Relaxed structures: VNbO4

Biaxial strain was applied to VNbO4 in the (001) plane. Positive strain is tensile. Indices refer to the conventional cell of the ordered crystal (Cmmm). On the tetragonal axes of the simpler crystal in which Nb and V aren't told apart, (001) is of the type {001}. The atoms and the rest of the lattice relaxed, so that the only stress is the imposed one.

VNbO4 (Cmmm), -1.6% biaxial strain in the (001) plane, spin-polarized, relaxed in PBEsol (VASP):
{"group": "Cmmm", "cell": {"a": 6.464, "b": 6.554, "c": 3.003}, "sites": [["Nb", "2c", 0, 0.5, 0.5], ["O", "4h", 0.1951, 0, 0.5], ["O", "4i", 0, 0.2981, 0], ["V", "2a", 0, 0, 0]]}

VNbO4 (Cmmm), -0.8% biaxial strain in the (001) plane, spin-polarized, relaxed in PBEsol (VASP):
{"group": "Cmmm", "cell": {"a": 6.516, "b": 6.607, "c": 2.976}, "sites": [["Nb", "2c", 0, 0.5, 0.5], ["O", "4h", 0.196, 0, 0.5], ["O", "4i", 0, 0.2972, 0], ["V", "2a", 0, 0, 0]]}

VNbO4 (Cmmm), +0.8% biaxial strain in the (001) plane, spin-polarized, relaxed in PBEsol (VASP):
{"group": "Cmmm", "cell": {"a": 6.621, "b": 6.714, "c": 2.933}, "sites": [["Nb", "2c", 0, 0.5, 0.5], ["O", "4h", 0.1971, 0, 0.5], ["O", "4i", 0, 0.2959, 0], ["V", "2a", 0, 0, 0]]}

VNbO4 (Cmmm), +1.6% biaxial strain in the (001) plane, spin-polarized, relaxed in PBEsol (VASP):
{"group": "Cmmm", "cell": {"a": 6.674, "b": 6.767, "c": 2.913}, "sites": [["Nb", "2c", 0, 0.5, 0.5], ["O", "4h", 0.1974, 0, 0.5], ["O", "4i", 0, 0.2954, 0], ["V", "2a", 0, 0, 0]]}

VNbO4 (Cmmm), +1.6% biaxial strain in the (001) plane, other dimensions held, spin-polarized, relaxed in PBEsol (VASP):
{"group": "Cmmm", "cell": {"a": 6.674, "b": 6.767, "c": 2.954}, "sites": [["Nb", "2c", 0, 0.5, 0.5], ["O", "4h", 0.197, 0, 0.5], ["O", "4i", 0, 0.2982, 0], ["V", "2a", 0, 0, 0]]}
